Relaxed structures: Pt2Ni3Cu5

The amount of Au in Pt2Ni3Cu5 was varied, by putting it in place of one Ni atom (site 2 of 2) in cells of 30 and 20 atoms. In each cell the atoms and the lattice relaxed.

Pt2Ni3Cu5 (P-6m2), relaxed in HISS:
{"group": "P-6m2", "cell": {"a": 2.61, "c": 20.898}, "sites": [["Cu", "1a", 0, 0, 0], ["Cu", "2g", 0, 0, 0.2135], ["Cu", "2g", 0, 0, 0.4045], ["Ni", "1f", "2/3", "1/3", 0.5], ["Ni", "2i", "2/3", "1/3", 0.3089], ["Pt", "2i", "2/3", "1/3", 0.1064]]}

Pt2Ni3Cu5 (P-6m2), relaxed in HSE06:
{"group": "P-6m2", "cell": {"a": 2.617, "c": 20.929}, "sites": [["Cu", "1a", 0, 0, 0], ["Cu", "2g", 0, 0, 0.2131], ["Cu", "2g", 0, 0, 0.4043], ["Ni", "1f", "2/3", "1/3", 0.5], ["Ni", "2i", "2/3", "1/3", 0.3085], ["Pt", "2i", "2/3", "1/3", 0.1062]]}

Au substituting for Ni (site 2 of 2) in Pt2Ni3Cu5 (P-6m2), 11.1% Au, spin-polarized, relaxed in PBEsol:
{"group": "P-62m", "cell": {"a": 4.514, "c": 20.852}, "sites": [["Au", "1b", 0, 0, 0.5], ["Cu", "3f", 0, 0.6663, 0], ["Cu", "6i", 0, 0.6555, 0.4001], ["Cu", "6i", 0, 0.6674, 0.2116], ["Ni", "2d", "1/3", "2/3", 0.5], ["Ni", "2e", 0, 0, 0.3064], ["Ni", "4h", "1/3", "2/3", 0.3054], ["Pt", "2e", 0, 0, 0.1053], ["Pt", "4h", "1/3", "2/3", 0.1054]]}

Au substituting for Ni (site 2 of 2) in Pt2Ni3Cu5 (P-6m2), 16.7% Au, spin-polarized, relaxed in PBEsol:
{"group": "P-6m2", "cell": {"a": 2.621, "c": 41.785}, "sites": [["Au", "1e", "2/3", "1/3", 0], ["Cu", "2g", 0, 0, 0.055], ["Cu", "2g", 0, 0, 0.1485], ["Cu", "2g", 0, 0, 0.2538], ["Cu", "2g", 0, 0, 0.3591], ["Cu", "2g", 0, 0, 0.453], ["Ni", "1f", "2/3", "1/3", 0.5], ["Ni", "2i", "2/3", "1/3", 0.1016], ["Ni", "2i", "2/3", "1/3", 0.406], ["Pt", "2i", "2/3", "1/3", 0.2014], ["Pt", "2i", "2/3", "1/3", 0.3063]]}

Au substituting for Ni (site 2 of 2) in Pt2Ni3Cu5 (P-6m2), 16.7% Au, spin-polarized, relaxed in HISS (doubtful):
{"group": "P-6m2", "cell": {"a": 2.661, "c": 42.57}, "sites": [["Au", "1e", "2/3", "1/3", 0], ["Cu", "2g", 0, 0, 0.0548], ["Cu", "2g", 0, 0, 0.1507], ["Cu", "2g", 0, 0, 0.2536], ["Cu", "2g", 0, 0, 0.3567], ["Cu", "2g", 0, 0, 0.4529], ["Ni", "1f", "2/3", "1/3", 0.5], ["Ni", "2i", "2/3", "1/3", 0.1028], ["Ni", "2i", "2/3", "1/3", 0.405], ["Pt", "2i", "2/3", "1/3", 0.2022], ["Pt", "2i", "2/3", "1/3", 0.3049]]}

Au substituting for Ni (site 2 of 2) in Pt2Ni3Cu5 (P-6m2), 16.7% Au, spin-polarized, relaxed in HSE06 (doubtful):
{"group": "P-6m2", "cell": {"a": 2.667, "c": 42.52}, "sites": [["Au", "1e", "2/3", "1/3", 0], ["Cu", "2g", 0, 0, 0.0548], ["Cu", "2g", 0, 0, 0.1504], ["Cu", "2g", 0, 0, 0.2535], ["Cu", "2g", 0, 0, 0.3567], ["Cu", "2g", 0, 0, 0.4528], ["Ni", "1f", "2/3", "1/3", 0.5], ["Ni", "2i", "2/3", "1/3", 0.1028], ["Ni", "2i", "2/3", "1/3", 0.4051], ["Pt", "2i", "2/3", "1/3", 0.202], ["Pt", "2i", "2/3", "1/3", 0.3049]]}
